Computed properties of In4Ga2Al2Sb3As5 (Cm)

In4Ga2Al2Sb3As5 was derived from In2GaAlSb4 (R3m; itself made from InGaSb2 by substitution) by replacing 62.5% of the Sb by As in an ordered pattern.

Method
The geometry is from PBE (VASP, 450 eV cutoff) under symmetry constraints. Values from the machine-learned potential PET-OMAD-S follow a separate relaxation.

Computing times, on virtual CPUs of a shared server
Method | k-points | One run
PBE (VASP) | 7×4×7 | 3.6 min on 16 CPUs
r2SCAN (VASP) | 7×4×7 | 4.3 min on 16 CPUs
PET-OMAD-S | n/a | under 1 s on 1 CPU
One run is the wall time to compute the 16-atom cell from scratch, at fixed geometry with those k-points, plus any analysis of its bands, orbitals and charges, which differs between methods.

Structure
The crystal is monoclinic, Cm (No. 8), with a = 28.487 Å, b = 4.342 Å, c = 7.522 Å, β = 95.1°. Its sites are Al 2a (0.2540, 0, 0.739), 2a (0.7483, 0, 0.260); Ga 2a (0.9968, 0, 0.985), 2a (0.4981, 0, 0.516); In 2a (0.1256, 0, 0.363), 2a (0.6215, 0, 0.886), 2a (0.3810, 0, 0.130), 2a (0.8739, 0, 0.620); As 2a (0.4099, 0, 0.476), 2a (0.9093, 0, 0.962), 2a (0.5264, 0, 0.846), 2a (0.6602, 0, 0.220), 2a (0.7784, 0, 0.589); Sb 2a (0.0259, 0, 0.340), 2a (0.1602, 0, 0.720), 2a (0.2805, 0, 0.096). Al has 2 As at 2.50 to 2.57 and 2 Sb at 2.66 to 2.72 Å.

Properties
Method | Formation energy (eV/atom) | Volume per atom (Å³) | Bulk modulus (GPa)
PBE | −0.221 | 28.96 | n/a
PET-OMAD-S | −0.182 | 27.66 | 52

It has no band gap in PBE.

Stability
At 0 K, PET-OMAD-S finds no imaginary vibration in a supercell of 32 atoms. Its PBE energy of mixing from In2GaAlSb4 and In2GaAlAs4 in the R3m structure is +14 meV/atom.